Crystal record: TaIrSi2 (Pmc21)

TaIrSi2 was derived from TiIrSi2 (Pmc21; itself made from TiSi by substitution) by replacing Ti by Ta.

Method
The geometry is from PBEsol (Quantum ESPRESSO, 50 Ry cutoff) under symmetry constraints.

Computing times, on virtual CPUs of a shared Intel Xeon server
Method | k-points | One run
PBEsol (Quantum ESPRESSO) | 10×8×6 | 82 s on 8 CPUs
TPSS (VASP) | 10×8×6 | not given
One run is the wall time to compute the 8-atom cell from scratch, at fixed geometry with those k-points, plus any analysis of its bands, orbitals and charges, which differs between methods.

The density of states is a broadened average over interpolated bands, and can be 20% or more from the value at the Fermi level itself.

Structure
The crystal is orthorhombic (Pmc21). Its primitive cell in extended XYZ format, in Å:
8
Lattice="4.0119 0 0 0 4.6413 0 0 0 6.1703" pbc="T T T"
Si 0 2.698 3.351
Si 2.006 4.073 2.828
Si 2.006 0.568 5.913
Si 0 1.943 0.265
Ta 0 0.448 4.204
Ta 0 4.194 1.119
Ir 2.006 1.688 1.957
Ir 2.006 2.953 5.043

Properties
Property | PBEsol
Formation energy (eV/atom) | −0.347
Volume per atom (Å³) | 14.36
Density of states at E_F (states/eV per atom) | 0.32

It has no band gap in PBEsol, and the states at the Fermi level are mainly Ta d and Ir d. The machine-learned potential MACE-MPA-0 has no result, as it relaxes the crystal to another structure.